Tetragonal AuCu2AsSe4 from first principles

AuCu2AsSe4 was built from AuCu2AsS4 (P-42m; itself made from Cu3AsS4 by substitution) by replacing S by Se.

How was it computed?
PBE: plane-wave DFT (VASP), gave the structure
PET-MAD-S 1.6: machine-learned potential, relaxed for itself

Computing times, on virtual CPUs of a shared server
Method | k-points | One run
PBE (VASP) | 7×7×8 | 4 min on 1 CPU
PET-MAD-S 1.6 | n/a | under 1 s on 1 CPU
One run is the wall time to compute the 8-atom cell from scratch, at fixed geometry with those k-points, plus any analysis of its bands, orbitals and charges, which differs between methods.

The density of states is a broadened average over interpolated bands, and can be 20% or more from the value at the Fermi level itself.

Where are the atoms?
The crystal is tetragonal (P-42m). Its primitive cell in POSCAR format:
AuCu2AsSe4
1.0
0 5.7759 0
5.7759 0 0
0 0 -5.6775
Se Cu As Au
4 2 1 1
Direct
0.248 0.248 0.2695
0.752 0.752 0.2695
0.248 0.752 0.7305
0.752 0.248 0.7305
0.5 0 0.5
0 0.5 0.5
0 0 0
0.5 0.5 0

What does the calculation predict?
Formation energy (eV/atom): PBE gives −0.069, PET-MAD-S 1.6 gives −0.076
Volume per atom (Å³): PBE gives 23.68, PET-MAD-S 1.6 gives 22.87
Bulk modulus (GPa): PET-MAD-S 1.6 gives 65
Density of states at E_F (states/eV per atom): PBE gives 0.56

It has no band gap in PBE, and the states at the Fermi level are mainly Se p and Cu d.

What is known of its stability?
At 0 K, PET-MAD-S 1.6 finds no imaginary vibration in a supercell of 64 atoms.